Relaxed structures: K2CdSnS4

Films of K2CdSnS4 with (100) faces were cut to different thicknesses. Each has the bulk's composition, and bare surfaces. Indices refer to the conventional cell of the ordered crystal (C2). The in-plane lattice was held at the bulk's, and all atoms relaxed.

K2CdSnS4 (C2), relaxed in HSE06:
{"group": "C2", "cell": {"a": 9.595, "b": 9.203, "c": 7.147, "beta": 131.95}, "sites": [["Cd", "2a", 0, 0.5461, 0], ["K", "2a", 0, 0.0022, 0], ["K", "2b", 0, 0.7642, 0.5], ["S", "4c", 0.1751, 0.4508, 0.4389], ["S", "4c", 0.2254, 0.1875, 0.899], ["Sn", "2b", 0, 0.3057, 0.5]]}

K2CdSnS4 (C2), relaxed in PBEsol:
{"group": "C2", "cell": {"a": 9.495, "b": 8.858, "c": 7.124, "beta": 131.67}, "sites": [["Cd", "2a", 0, 0.5426, 0], ["K", "2a", 0, 0.9929, 0], ["K", "2b", 0, 0.7678, 0.5], ["S", "4c", 0.179, 0.4571, 0.4411], ["S", "4c", 0.2256, 0.1861, 0.9042], ["Sn", "2b", 0, 0.3051, 0.5]]}

K2CdSnS4 (C2), relaxed in r2SCAN+D3(BJ):
{"group": "C2", "cell": {"a": 9.572, "b": 8.649, "c": 7.174, "beta": 131.76}, "sites": [["Cd", "2a", 0, 0.5371, 0], ["K", "2a", 0, 0.9898, 0], ["K", "2b", 0, 0.7766, 0.5], ["S", "4c", 0.1785, 0.4599, 0.4445], ["S", "4c", 0.2229, 0.1837, 0.902], ["Sn", "2b", 0, 0.3043, 0.5]]}

The (100) surface of K2CdSnS4 (C2), 7.1 Å film, relaxed in HSE06:
16
Lattice="9.2008 0 0 0 7.1472 0 0 0 19.747" pbc="T T F"
S 8.889 1.834 6.888
S 5.433 6.987 6.974
K 2.344 0.131 7.907
K 5.294 4.028 8.044
Sn 7.36 0.434 8.117
Cd 0.058 3.505 8.665
S 8.707 5.868 9.245
S 2.352 2.884 9.699
S 6.953 1.912 10.048
S 4.107 6.076 10.502
Cd 4.658 1.291 11.082
Sn 2.759 4.362 11.631
K 0.693 0.768 11.703
K 6.945 4.665 11.84
S 0.833 4.957 12.773
S 4.288 2.962 12.859

The (100) surface of K2CdSnS4 (C2), 7.1 Å film, relaxed in PBEsol:
16
Lattice="8.8576 0 0 0 7.1238 0 0 0 19.747" pbc="T T F"
S 8.592 1.828 6.865
S 5.178 6.905 6.949
K 2.234 0.101 7.937
K 5.093 3.99 8.042
Sn 7.094 0.391 8.103
Cd 8.85 3.425 8.721
S 8.428 5.811 9.283
S 2.317 2.85 9.725
S 6.745 1.931 10.022
S 3.999 6.093 10.464
Cd 4.421 1.355 11.026
Sn 2.666 4.389 11.644
K 0.664 0.79 11.705
K 6.663 4.679 11.811
S 0.75 4.999 12.798
S 4.163 2.952 12.882

The (100) surface of K2CdSnS4 (C2), 7.1 Å film, relaxed in r2SCAN:
16
Lattice="8.9073 0 0 0 7.1881 0 0 0 19.747" pbc="T T F"
S 8.625 1.868 6.845
S 5.211 7.029 6.943
K 2.239 0.11 7.909
K 5.145 4.056 8.01
Sn 7.135 0.433 8.089
Cd 0.01 3.476 8.71
S 8.446 5.884 9.239
S 2.336 2.872 9.722
S 6.789 1.952 10.025
S 3.993 6.128 10.508
Cd 4.464 1.348 11.037
K 0.691 0.768 11.737
Sn 2.681 4.39 11.658
K 6.693 4.714 11.838
S 0.758 4.983 12.804
S 4.171 2.956 12.902

The (100) surface of K2CdSnS4 (C2), 7.1 Å film, relaxed in r2SCAN+D3(BJ):
16
Lattice="8.6464 0 0 0 7.1752 0 0 0 19.747" pbc="T T F"
S 8.377 1.891 6.803
S 5.045 6.973 6.883
K 2.175 0.125 7.924
K 4.968 4.025 7.975
Sn 6.929 0.428 8.063
Cd 0.001 3.476 8.686
S 8.222 5.88 9.242
S 2.282 2.856 9.752
S 6.605 1.959 9.995
S 3.899 6.111 10.505
Cd 4.325 1.339 11.061
Sn 2.606 4.387 11.684
K 0.645 0.79 11.772
K 6.498 4.69 11.823
S 4.053 2.924 12.944
S 0.722 5.018 12.864

The (100) surface of K2CdSnS4 (C2), 10.6 Å film, relaxed in HSE06:
24
Lattice="9.2008 0 0 0 7.1472 0 0 0 23.2933" pbc="T T F"
S 5.406 6.97 6.796
S 8.905 1.82 6.862
K 5.254 4.011 7.818
Sn 7.296 0.421 7.997
K 2.413 0.26 8.129
Cd 9.038 3.508 8.649
S 8.62 5.891 9.195
S 6.786 1.957 9.841
S 1.909 2.954 10.038
S 4.31 5.937 10.365
K 0.107 0.815 11.647
Cd 5.235 0.815 11.647
Sn 2.979 4.389 11.647
K 6.917 4.389 11.647
S 4.31 2.841 12.928
S 1.909 5.823 13.256
S 6.786 6.821 13.452
S 8.62 2.886 14.098
Cd 9.038 5.27 14.644
K 2.413 1.37 15.164
Sn 7.296 1.209 15.297
K 5.254 4.767 15.475
S 8.905 6.957 16.432
S 5.406 1.807 16.497

The (100) surface of K2CdSnS4 (C2), 10.6 Å film, relaxed in PBEsol:
24
Lattice="8.8576 0 0 0 7.1238 0 0 0 23.2933" pbc="T T F"
S 8.577 1.812 6.847
S 5.139 6.853 6.807
K 4.935 3.933 7.878
Sn 7.014 0.372 8.013
K 2.293 0.226 8.139
Cd 8.663 3.451 8.67
S 8.371 5.843 9.224
S 6.535 1.96 9.842
S 1.897 2.914 10.004
S 4.204 5.934 10.333
K 0.149 0.812 11.647
Cd 5.03 0.812 11.647
Sn 2.9 4.374 11.647
K 6.738 4.374 11.647
S 4.204 2.815 12.96
S 1.897 5.834 13.29
S 6.535 6.789 13.451
S 8.371 2.906 14.069
Cd 8.663 5.298 14.623
K 2.293 1.399 15.154
Sn 7.014 1.253 15.281
K 4.935 4.816 15.416
S 8.577 6.937 16.446
S 5.139 1.896 16.486

The (100) surface of K2CdSnS4 (C2), 10.6 Å film, relaxed in r2SCAN:
24
Lattice="8.9073 0 0 0 7.1881 0 0 0 23.2933" pbc="T T F"
S 8.621 1.848 6.814
S 5.193 6.96 6.762
K 4.974 3.99 7.814
Sn 7.058 0.412 7.98
K 2.319 0.251 8.108
Cd 8.721 3.514 8.631
S 8.401 5.924 9.18
S 6.559 1.98 9.821
S 1.892 2.956 10.015
S 4.216 5.971 10.339
K 0.14 0.82 11.647
Cd 5.045 0.82 11.647
Sn 2.914 4.414 11.647
K 6.794 4.414 11.647
S 4.216 2.857 12.955
S 1.892 5.872 13.278
S 6.559 6.848 13.472
S 8.401 2.903 14.113
Cd 8.721 5.313 14.662
K 2.319 1.389 15.185
Sn 7.058 1.228 15.314
K 4.974 4.837 15.479
S 5.193 1.867 16.531
S 8.621 6.979 16.479

The (100) surface of K2CdSnS4 (C2), 10.6 Å film, relaxed in r2SCAN+D3(BJ):
24
Lattice="8.6464 0 0 0 7.1752 0 0 0 23.2933" pbc="T T F"
S 5.028 6.905 6.722
S 8.374 1.881 6.786
K 4.733 3.96 7.798
Sn 6.85 0.418 7.969
K 2.265 0.281 8.116
Cd 8.456 3.531 8.613
S 8.202 5.939 9.183
S 6.331 1.994 9.798
S 1.852 2.93 10.026
S 4.128 5.953 10.318
K 0.135 0.818 11.647
Cd 4.866 0.818 11.647
Sn 2.849 4.406 11.647
K 6.681 4.406 11.647
S 4.128 2.858 12.975
S 1.852 5.882 13.267
S 6.331 6.818 13.496
S 8.202 2.873 14.11
Cd 8.456 5.281 14.68
K 2.265 1.356 15.177
Sn 6.85 1.219 15.325
K 4.733 4.852 15.496
S 8.374 6.931 16.507
S 5.028 1.906 16.571

The (100) surface of K2CdSnS4 (C2), 14.2 Å film, relaxed in HSE06:
32
Lattice="9.2008 0 0 0 7.1472 0 0 0 26.8397" pbc="T T F"
S 5.362 0.076 6.884
S 8.826 2.061 6.861
K 2.371 0.479 7.946
Sn 7.246 0.699 8.071
K 5.149 4.294 8.085
Cd 9.071 3.801 8.577
S 8.563 6.129 9.224
S 2.115 3.286 9.695
S 6.875 2.216 9.978
S 4.145 6.325 10.425
K 0.467 1.081 11.339
Cd 5.217 1.152 11.644
Sn 2.872 4.631 11.558
K 7.179 4.771 11.979
S 4.153 3.104 12.887
S 1.26 5.677 12.985
S 5.861 7.081 13.855
S 8.754 2.507 13.952
K 2.579 0.84 14.86
Cd 0.617 4.46 15.195
Sn 7.472 0.981 15.281
K 5.068 4.531 15.501
S 8.745 6.434 16.414
S 2.275 3.395 16.862
S 6.715 2.325 17.144
S 3.963 6.629 17.616
Cd 4.471 1.81 18.263
K 0.549 1.317 18.754
Sn 2.646 4.913 18.769
K 6.972 5.132 18.894
S 4.226 3.55 19.979
S 0.761 5.535 19.956

The (100) surface of K2CdSnS4 (C2), 14.2 Å film, relaxed in PBEsol:
32
Lattice="8.8576 0 0 0 7.1238 0 0 0 26.8397" pbc="T T F"
S 5.094 0.021 6.887
S 8.478 2.096 6.854
K 2.216 0.453 7.96
Sn 6.959 0.678 8.09
K 4.949 4.259 8.094
Cd 8.704 3.752 8.645
S 8.3 6.103 9.256
S 2.102 3.26 9.69
S 6.643 2.237 9.994
S 4.026 6.342 10.407
K 0.532 1.082 11.334
Sn 2.773 4.638 11.573
Cd 5.024 1.173 11.664
K 6.896 4.778 11.963
S 4.022 3.103 12.937
S 1.14 5.677 12.994
S 5.568 7.04 13.846
S 8.451 2.49 13.902
K 2.467 0.815 14.877
Cd 0.595 4.42 15.175
Sn 7.201 0.955 15.267
K 4.961 4.511 15.506
S 8.455 6.375 16.433
S 2.214 3.356 16.846
S 6.531 2.333 17.149
S 3.871 6.614 17.584
Cd 4.275 1.841 18.195
K 0.52 1.334 18.746
Sn 2.53 4.915 18.749
K 6.644 5.14 18.88
S 4.049 3.497 19.986
S 0.665 5.572 19.953

The (100) surface of K2CdSnS4 (C2), 14.2 Å film, relaxed in r2SCAN:
32
Lattice="8.9073 0 0 0 7.1881 0 0 0 26.8397" pbc="T T F"
S 5.14 0.066 6.83
S 8.523 2.126 6.805
K 2.237 0.467 7.914
Sn 7.001 0.713 8.04
K 4.98 4.315 8.021
Cd 8.758 3.806 8.593
S 8.325 6.177 9.191
S 2.109 3.298 9.674
S 6.67 2.257 9.956
S 4.044 6.386 10.41
K 0.536 1.081 11.315
Sn 2.789 4.674 11.553
Cd 5.051 1.187 11.658
K 6.931 4.821 11.943
S 4.034 3.143 12.924
S 1.165 5.717 12.978
S 8.488 2.5 13.915
S 5.619 7.115 13.862
K 2.478 0.823 14.897
Cd 0.598 4.457 15.182
Sn 7.243 0.97 15.286
K 4.99 4.562 15.524
S 8.498 6.446 16.43
S 2.217 3.386 16.884
S 6.563 2.345 17.165
S 3.871 6.655 17.648
Cd 4.304 1.837 18.246
K 0.526 1.328 18.818
Sn 2.547 4.93 18.8
K 6.69 5.176 18.925
S 4.07 3.517 20.034
S 0.687 5.577 20.01

The (100) surface of K2CdSnS4 (C2), 14.2 Å film, relaxed in r2SCAN+D3(BJ):
32
Lattice="8.6464 0 0 0 7.1752 0 0 0 26.8397" pbc="T T F"
S 4.967 0.034 6.785
S 8.262 2.161 6.782
K 2.151 0.472 7.919
Sn 6.785 0.717 8.032
K 4.822 4.299 7.984
Cd 8.504 3.803 8.603
S 8.098 6.177 9.2
S 2.094 3.273 9.687
S 6.468 2.269 9.944
S 3.943 6.385 10.405
K 0.568 1.074 11.312
Sn 2.711 4.674 11.562
Cd 4.898 1.2 11.673
K 6.718 4.819 11.924
S 3.919 3.148 12.962
S 1.095 5.724 12.98
S 8.243 2.485 13.878
S 5.418 7.084 13.86
K 2.395 0.814 14.916
Cd 0.575 4.434 15.167
Sn 7.034 0.959 15.277
K 4.891 4.559 15.528
S 8.267 6.424 16.435
S 2.145 3.364 16.896
S 6.417 2.36 17.152
S 3.775 6.631 17.64
Cd 4.18 1.83 18.237
Sn 2.462 4.917 18.808
K 0.498 1.335 18.856
K 6.474 5.161 18.921
S 3.938 3.473 20.058
S 0.644 5.599 20.055

The (100) surface of K2CdSnS4 (C2), 17.7 Å film, relaxed in HSE06:
40
Lattice="9.2008 0 0 0 7.1472 0 0 0 30.386" pbc="T T F"
S 8.843 1.913 6.844
S 5.348 7.078 6.816
K 5.189 4.112 7.877
Sn 7.242 0.531 8.005
K 2.357 0.336 8.066
Cd 8.99 3.608 8.624
S 8.559 5.982 9.189
S 6.779 2.07 9.866
S 1.908 3.054 9.931
S 4.259 6.019 10.347
K 0.146 0.844 11.543
Cd 5.166 0.922 11.569
Sn 2.916 4.464 11.602
K 7.024 4.522 11.84
S 4.214 2.885 12.86
S 1.762 5.83 13.204
S 6.31 6.994 13.628
S 8.844 2.762 13.944
K 2.528 1.223 15.193
Sn 7.484 1.223 15.193
Cd 0.485 4.796 15.193
K 4.575 4.796 15.193
S 8.844 6.831 16.442
S 6.31 2.598 16.758
S 1.762 3.763 17.182
S 4.214 6.708 17.526
K 7.024 5.07 18.546
Cd 5.166 1.523 18.817
K 0.146 1.601 18.843
Sn 2.916 5.129 18.784
S 4.259 3.573 20.039
S 6.779 0.375 20.52
S 1.908 6.538 20.455
S 8.559 3.611 21.197
Cd 8.99 5.985 21.762
K 2.357 2.109 22.32
Sn 7.242 1.915 22.381
K 5.189 5.481 22.509
S 8.843 0.532 23.542
S 5.348 2.515 23.57

The (100) surface of K2CdSnS4 (C2), 17.7 Å film, relaxed in PBEsol:
40
Lattice="8.8576 0 0 0 7.1238 0 0 0 30.386" pbc="T T F"
S 8.507 1.922 6.842
S 5.077 6.973 6.829
K 4.902 4.044 7.92
Sn 6.953 0.495 8.028
K 2.227 0.31 8.096
Cd 8.619 3.56 8.665
S 8.3 5.943 9.225
S 6.516 2.081 9.876
S 1.89 3.011 9.921
S 4.142 6.017 10.331
K 0.155 0.855 11.542
Cd 4.962 0.916 11.584
Sn 2.823 4.454 11.62
K 6.83 4.521 11.846
S 4.116 2.873 12.899
S 1.667 5.838 13.218
S 6.041 6.937 13.633
S 8.565 2.751 13.923
K 2.497 1.219 15.193
Sn 7.199 1.219 15.193
Cd 0.438 4.781 15.193
K 4.349 4.781 15.193
S 8.565 6.81 16.463
S 6.041 2.624 16.753
S 1.667 3.723 17.168
S 4.116 6.688 17.487
K 6.83 5.04 18.54
Cd 4.962 1.522 18.802
K 0.155 1.582 18.844
Sn 2.823 5.107 18.766
S 4.142 3.545 20.055
S 6.516 0.356 20.51
S 1.89 6.55 20.465
S 8.3 3.618 21.161
Cd 8.619 6.001 21.721
K 2.227 2.127 22.29
Sn 6.953 1.942 22.358
K 4.902 5.517 22.466
S 8.507 0.515 23.544
S 5.077 2.588 23.557

The (100) surface of K2CdSnS4 (C2), 17.7 Å film, relaxed in r2SCAN:
40
Lattice="8.9073 0 0 0 7.1881 0 0 0 30.386" pbc="T T F"
S 8.553 1.943 6.779
S 5.127 7.07 6.755
K 4.935 4.092 7.83
K 2.249 0.32 8.038
Sn 6.996 0.52 7.963
Cd 8.672 3.605 8.601
S 8.328 6.009 9.148
S 6.54 2.09 9.823
S 1.883 3.04 9.909
S 4.159 6.047 10.314
K 0.135 0.843 11.521
Cd 4.974 0.921 11.556
Sn 2.836 4.484 11.593
K 6.878 4.556 11.81
S 4.133 2.909 12.871
S 1.687 5.871 13.192
S 6.103 7.013 13.621
S 8.61 2.764 13.924
K 2.517 1.23 15.193
Sn 7.249 1.23 15.193
Cd 0.434 4.824 15.193
K 4.397 4.824 15.193
S 8.61 6.883 16.462
S 6.103 2.634 16.765
S 1.687 3.776 17.194
S 4.133 6.739 17.515
K 6.878 5.091 18.576
Cd 4.974 1.539 18.83
Sn 2.836 5.163 18.793
K 0.135 1.617 18.865
S 4.159 3.6 20.072
S 1.883 6.608 20.477
S 6.54 0.369 20.563
S 8.328 3.638 21.238
Cd 8.672 6.042 21.785
K 2.249 2.139 22.348
Sn 6.996 1.939 22.423
K 4.935 5.555 22.556
S 8.553 0.516 23.607
S 5.127 2.578 23.631

The (100) surface of K2CdSnS4 (C2), 17.7 Å film, relaxed in r2SCAN+D3(BJ):
40
Lattice="8.6464 0 0 0 7.1752 0 0 0 30.386" pbc="T T F"
S 4.958 6.998 6.719
S 8.308 1.959 6.761
K 4.684 4.046 7.816
Sn 6.786 0.511 7.956
K 2.188 0.332 8.06
Cd 8.402 3.603 8.597
S 8.123 6.008 9.157
S 6.308 2.096 9.798
S 1.842 3.002 9.937
S 4.065 6.025 10.308
K 0.108 0.839 11.525
Cd 4.796 0.915 11.563
Sn 2.762 4.474 11.606
K 6.75 4.555 11.807
S 4.057 2.914 12.896
S 1.618 5.876 13.188
S 5.916 6.982 13.627
S 8.396 2.748 13.913
K 2.509 1.227 15.193
Sn 7.039 1.227 15.193
Cd 0.391 4.815 15.193
K 4.252 4.815 15.193
S 8.396 6.882 16.473
S 5.916 2.648 16.759
S 1.618 3.754 17.198
S 4.057 6.716 17.49
K 6.75 5.075 18.579
Cd 4.796 1.54 18.823
Sn 2.762 5.156 18.78
K 0.108 1.616 18.861
S 4.065 3.605 20.078
S 1.842 6.628 20.449
S 6.308 0.359 20.588
S 8.123 3.622 21.229
Cd 8.402 6.027 21.789
K 2.188 2.123 22.326
Sn 6.786 1.944 22.43
K 4.684 5.584 22.57
S 8.308 0.496 23.625
S 4.958 2.632 23.667
